Relaxed structures: AlCu

In AlCu, every Cu atom was replaced by Ru, Ag or Ir. Each began in the structure of AlCu, and the atoms and the lattice relaxed within its symmetry.

AlCu (R-3m), relaxed in PBE+rVV10L (VASP):
{"group": "R-3m", "cell": {"a": 2.772, "c": 12.34}, "sites": [["Al", "3a", 0, 0, 0], ["Cu", "3b", 0, 0, 0.5]]}

AlCu (R-3m), relaxed in PBE (SIESTA):
{"group": "R-3m", "cell": {"a": 2.773, "c": 12.459}, "sites": [["Al", "3a", 0, 0, 0], ["Cu", "3b", 0, 0, 0.5]]}

AlRu (R-3m), unstable to distortion according to a learned potential, relaxed in r2SCAN (VASP):
{"group": "R-3m", "cell": {"a": 2.852, "c": 11.822}, "sites": [["Al", "3a", 0, 0, 0], ["Ru", "3b", 0, 0, 0.5]]}

AlRu (R-3m), unstable to distortion according to a learned potential, relaxed in PBE+rVV10L (VASP):
{"group": "R-3m", "cell": {"a": 2.865, "c": 11.877}, "sites": [["Al", "3a", 0, 0, 0], ["Ru", "3b", 0, 0, 0.5]]}

AlRu (R-3m), unstable to distortion according to a learned potential, relaxed in PBE (SIESTA):
{"group": "R-3m", "cell": {"a": 2.87, "c": 11.985}, "sites": [["Al", "3a", 0, 0, 0], ["Ru", "3b", 0, 0, 0.5]]}

AlAg (R-3m), relaxed in r2SCAN (VASP):
{"group": "R-3m", "cell": {"a": 2.916, "c": 13.345}, "sites": [["Ag", "3b", 0, 0, 0.5], ["Al", "3a", 0, 0, 0]]}

AlAg (R-3m), relaxed in PBE+rVV10L (VASP):
{"group": "R-3m", "cell": {"a": 2.944, "c": 13.351}, "sites": [["Ag", "3b", 0, 0, 0.5], ["Al", "3a", 0, 0, 0]]}

AlAg (R-3m), relaxed in PBE (SIESTA):
{"group": "R-3m", "cell": {"a": 2.968, "c": 13.492}, "sites": [["Ag", "3b", 0, 0, 0.5], ["Al", "3a", 0, 0, 0]]}

AlIr (R-3m), relaxed in r2SCAN (VASP):
{"group": "R-3m", "cell": {"a": 2.834, "c": 12.131}, "sites": [["Al", "3a", 0, 0, 0], ["Ir", "3b", 0, 0, 0.5]]}

AlIr (R-3m), relaxed in PBE+rVV10L (VASP):
{"group": "R-3m", "cell": {"a": 2.847, "c": 12.199}, "sites": [["Al", "3a", 0, 0, 0], ["Ir", "3b", 0, 0, 0.5]]}

AlIr (R-3m), relaxed in PBE (SIESTA):
{"group": "R-3m", "cell": {"a": 2.85, "c": 12.292}, "sites": [["Al", "3a", 0, 0, 0], ["Ir", "3b", 0, 0, 0.5]]}

AlIr (R-3m), held on the lattice of AlCu, relaxed in r2SCAN (VASP):
{"group": "R-3m", "cell": {"a": 2.741, "c": 12.269}, "sites": [["Al", "3a", 0, 0, 0], ["Ir", "3b", 0, 0, 0.5]]}

AlIr (R-3m), held on the lattice of AlCu, relaxed in LDA (GPAW):
{"group": "R-3m", "cell": {"a": 2.726, "c": 12.058}, "sites": [["Al", "3a", 0, 0, 0], ["Ir", "3b", 0, 0, 0.5]]}

AlIr (R-3m), held on the lattice of AlCu, relaxed in PBE+rVV10L (VASP):
{"group": "R-3m", "cell": {"a": 2.772, "c": 12.34}, "sites": [["Al", "3a", 0, 0, 0], ["Ir", "3b", 0, 0, 0.5]]}

AlIr (R-3m), held on the lattice of AlCu, relaxed in PBE (SIESTA):
{"group": "R-3m", "cell": {"a": 2.773, "c": 12.459}, "sites": [["Al", "3a", 0, 0, 0], ["Ir", "3b", 0, 0, 0.5]]}
